Relaxed structures: V3Ge

In V3Ge, every Ge atom was replaced by Si or Sn. Each began in the structure of V3Ge, and the atoms and the lattice relaxed within its symmetry.

V3Si (Pm-3n), held on the lattice of V3Ge, relaxed in PBEsol:
{"group": "Pm-3n", "cell": {"a": 4.705}, "sites": [["Si", "2a", 0, 0, 0], ["V", "6c", 0, 0.5, 0.25]]}
